Relaxed structures: NbWC

In NbWC, one W atom in 9 was replaced by Fe, Mo or Ta. All runs used one cell of 27 atoms, in which the atoms and the lattice relaxed.

Fe substituting for W in NbWC (P3m1), 1 in 9, spin-polarized, relaxed in PBEsol (VASP):
{"group": "R3m", "cell": {"a": 9.207, "c": 14.214}, "sites": [["C", "9b", 0.1106, 0.5553, 0.8913], ["C", "9b", 0.111, 0.5555, 0.2252], ["C", "9b", 0.1111, 0.2222, 0.8925], ["Fe", "3a", 0, 0, 0.9611], ["Nb", "9b", 0.22, 0.11, 0.1355], ["Nb", "9b", 0.2202, 0.1101, 0.8062], ["Nb", "9b", 0.2218, 0.1109, 0.4707], ["W", "3a", 0, 0, 0.3051], ["W", "3a", 0, 0, 0.6391], ["W", "18c", 0.0001, 0.3346, 0.6384]]}

Mo substituting for W in NbWC (P3m1), 1 in 9, relaxed in PBEsol (VASP):
{"group": "R3m", "cell": {"a": 9.24, "c": 14.264}, "sites": [["C", "9b", 0.11, 0.555, 0.5577], ["C", "9b", 0.111, 0.5555, 0.8911], ["C", "9b", 0.1111, 0.5555, 0.2245], ["Mo", "3a", 0, 0, 0.9702], ["Nb", "9b", 0.2219, 0.111, 0.8048], ["Nb", "9b", 0.222, 0.111, 0.1375], ["Nb", "9b", 0.2222, 0.1111, 0.471], ["W", "3a", 0, 0, 0.3046], ["W", "3a", 0, 0, 0.638], ["W", "18c", 0.0002, 0.3334, 0.9713]]}

Ta substituting for W in NbWC (P3m1), 1 in 9, relaxed in PBEsol (VASP):
{"group": "R3m", "cell": {"a": 9.247, "c": 14.317}, "sites": [["C", "9b", 0.1105, 0.5552, 0.5573], ["C", "9b", 0.111, 0.2219, 0.5574], ["C", "9b", 0.1111, 0.2221, 0.2243], ["Nb", "9b", 0.2218, 0.4436, 0.8053], ["Nb", "9b", 0.2221, 0.4441, 0.1373], ["Nb", "9b", 0.2222, 0.1111, 0.804], ["Ta", "3a", 0, 0, 0.9742], ["W", "3a", 0, 0, 0.3045], ["W", "3a", 0, 0, 0.6378], ["W", "18c", 0.0014, 0.3337, 0.3045]]}
